Computed properties of BiAs5Sb2Se4Te8 (Pm)

BiAs5Sb2Se4Te8 was built from Bi3SbSe2Te4 (R3m; itself made from Bi2Te3 by substitution) by replacing 83.3% of the Bi by As in an ordered pattern.

Method
VASP relaxed the cell in HSE06+D3, with PBE PAW potentials (As, Se, Sb_GW, Te_GW, Bi_d), a 450 eV cutoff, Gaussian smearing of 0.02 eV, 25% exact exchange screened at 0.2 1/Å, and energies, forces and stresses corrected to twice the k-points along each axis by r2SCAN's change. A copy was also relaxed with r2SCAN+D3(BJ) (VASP).

Computing times, on virtual CPUs of a shared Intel Xeon server
Method | k-points | One run
HSE06+D3 (VASP) | 3×2×1 | 6.1 min on 8 CPUs
r2SCAN+D3(BJ) (VASP) | 5×3×1 | 7 min on 2 CPUs
LAK (VASP) | 5×3×1 | 35 min on 1 CPU
MGGAC (VASP) | 5×3×1 | 12 min on 1 CPU
B1WC (VASP) | 3×2×1 | 4.8 min on 8 CPUs
One run is the wall time to compute the 20-atom cell from scratch, at fixed geometry with those k-points, plus any analysis of its bands, orbitals and charges, which differs between methods. Semilocal runs correct the energies, forces and stresses of HSE06+D3 (VASP) for a coarse k-mesh, and a single run's time leaves them out.

Spin-orbit coupling is left out of the properties listed below, though the crystal holds Bi, Sb and Te. HSE06+D3 (VASP): In tests on layered crystals, this functional mostly had a layer's own lattice within 1%, but put the layers 2 to 3% too far apart. The HSE06+D3 k-mesh is coarse, which can put its gap about 0.1 eV off.

Structure
The crystal is monoclinic (Pm). Its primitive cell in POSCAR format:
BiAs5Sb2Se4Te8
1.0
-2.009 -3.4797 0
-6.2016 3.5805 0.0933
2.2845 -1.319 -19.8555
Se Sb Te As Bi
4 2 8 5 1
Direct
0 0.0977 0.3354
0.5 0.6309 0.321
0.5 0.1296 0.8185
0 0.5914 0.8353
0 0.709 0.0892
0.5 0.2006 0.1044
0.5 0.9065 0.1846
0 0.415 0.1865
0 0.9883 0.9904
0.5 0.4864 0.9888
0 0.8943 0.6851
0.5 0.4255 0.6877
0.5 0.9862 0.4879
0 0.5009 0.4927
0 0.2928 0.8808
0.5 0.7602 0.9125
0.5 0.6996 0.6139
0 0.8008 0.3808
0.5 0.2712 0.4155
0 0.2132 0.5888

Stability
Its HSE06+D3 energy of mixing from Bi3SbSe2Te4 and As3SbSe2Te4 in the R3m structure is +11 meV/atom.

Properties
Method | Band gap (eV) | Formation energy (eV/atom) | Volume per atom (Å³)
HSE06+D3 | 0.49 | n/a | 28.52
r2SCAN+D3(BJ) | 0.28 | −0.059 | 28.58

In HSE06+D3 the gap is direct in this ordered cell; the valence edge is mainly Te p and Se p. G0W0@r2SCAN in the program VASP has no result, as it failed a test of convergence.